Computed properties of HfSn3S8 (Cm)

HfSn3S8 was derived from SnS2 (P63mc) by replacing 25% of the Sn by Hf in an ordered pattern.

How was it computed?
We optimised the atoms and lattice with plane-wave PBE+D3(BJ) in VASP, keeping the symmetry. We then ran r2SCAN+rVV10 (VASP) on the result.

Computing times, on virtual CPUs of a shared server
Method | k-points | One run
PBE+D3(BJ) (VASP) | 7×4×7 | 3.5 min on 4 CPUs
r2SCAN+rVV10 (VASP) | 7×4×7 | 5.6 min on 8 CPUs
One run is the wall time to compute the 12-atom cell from scratch, at fixed geometry with those k-points, plus any analysis of its bands, orbitals and charges, which differs between methods.

The formation energy's elemental references include the S8 molecule.

Where are the atoms?
The crystal is monoclinic (Cm). Its primitive cell in extended XYZ format, in Å:
12
Lattice="3.6448 0 0 0 -6.3544 -0.0314 -1.8224 3.12 -11.6452" pbc="T T T"
S 0 -2.093 -2.92
S 1.822 -5.315 -2.932
S 1.822 -1.118 -8.732
S 0 2.069 -8.713
S 0 -6.341 -0.062
S 1.822 -3.157 -0.038
S 1.822 -3.202 -5.853
S 0 -0.076 -5.831
Hf 1.822 -1.081 -4.367
Sn 0 -4.264 -4.398
Sn 0 -2.164 -10.22
Sn 1.822 1.01 -10.195

Hf has 6 S at 2.54 to 2.59 Å; Sn has 6 S at 2.56 to 2.63 Å.

What does the calculation predict?
Property | PBE+D3(BJ) | r2SCAN+rVV10
Band gap (eV) | 0.21 | 0.45
Formation energy (eV/atom) | −0.788 | n/a
Volume per atom (Å³) | 22.51 | n/a
Harmonic-mean electron mass (m_e) | n/a | 0.464
Harmonic-mean hole mass (m_e) | n/a | 0.60